Computed properties of NbMn8Co3 (P3m1)

NbMn8Co3 was derived from NbMn8Ru3 (P3m1) by replacing Ru by Co.

How was it computed?
We optimised the atoms and lattice with plane-wave PBEsol in our DFT code, keeping the symmetry. For comparison we relaxed it with the machine-learned potential SevenNet-0.

Computing times, on virtual CPUs of a shared AMD EPYC server
Method | k-points | One run
PBEsol (our DFT code) | 8×8×4 | 2.9 min on 1 CPU
r2SCAN (our DFT code) | 8×8×4 | 2.6 min on 1 CPU
SevenNet-0 | n/a | under 1 s on 1 CPU
PBEsol+DMFT (w2dynamics) | 10×10×6 | not given
One run is the wall time to compute the 12-atom cell from scratch, at fixed geometry with those k-points, plus any analysis of its bands, orbitals and charges, which differs between methods. DMFT's k-points and times are for primitive cells, which can have fewer atoms, and one run covers its bands and all the iterations of its loop.

The formation energy's elemental references include antiferromagnetic fcc Mn. Bulk NbMn8Co3 was computed with parallel spins. At its relaxed geometry under PBEsol, the lower of two antiparallel starts ends within 15 meV per magnetic atom, so the true order is left open.

What does the calculation predict?
Method | Formation energy (eV/atom) | Spin moment per atom (μB) | Volume per atom (Å³) | Bulk modulus (GPa)
PBEsol | 0.047 | 0.31 | 11.14 | n/a
SevenNet-0 | 0.052 | n/a | 11.29 | 156

It has no band gap in PBEsol, and the states at the Fermi level are mainly Mn d and Co d. r2SCAN-L in the program VASP has no result, as it failed a test of convergence. The hybrid HSE06 in our DFT code has no result, as its electronic state failed the program's own checks. Dynamical mean-field theory (PBEsol+DMFT in w2dynamics; U = 7.3 eV and J = 0.88 eV on Co d; U = 6 eV and J = 0.76 eV on Mn d; U = 3 eV and J = 0.48 eV on Nb d) describes the paramagnet at 600 K. Such results depend on U and J. The paramagnet is a Fermi liquid. It has a mass enhancement of 1.7 and no large unscreened d moment.

What is known of its stability?
At 0 K, SevenNet-0 finds it unstable, with imaginary vibration at the zone centre (down to 58i cm⁻¹). In PBEsol it is unstable against its elements.

Where are the atoms?
data_NbMn8Co3
_symmetry_space_group_name_H-M 'P3m1'
_symmetry_Int_Tables_number 156
_cell_length_a 4.559
_cell_length_b 4.559
_cell_length_c 7.431
_cell_angle_alpha 90
_cell_angle_beta 90
_cell_angle_gamma 120
loop_
_atom_site_label
_atom_site_fract_x
_atom_site_fract_y
_atom_site_fract_z
Mn1 0.3333 0.6667 0.0638
Mn2 0.3333 0.6667 0.5646
Mn3 0.1596 0.3191 0.3178
Mn4 0.5094 0.0188 0.8032
Nb1 0 0 0.0011
Co1 0 0 0.6275
Co2 0.6667 0.3333 0.1444
Co3 0.6667 0.3333 0.4887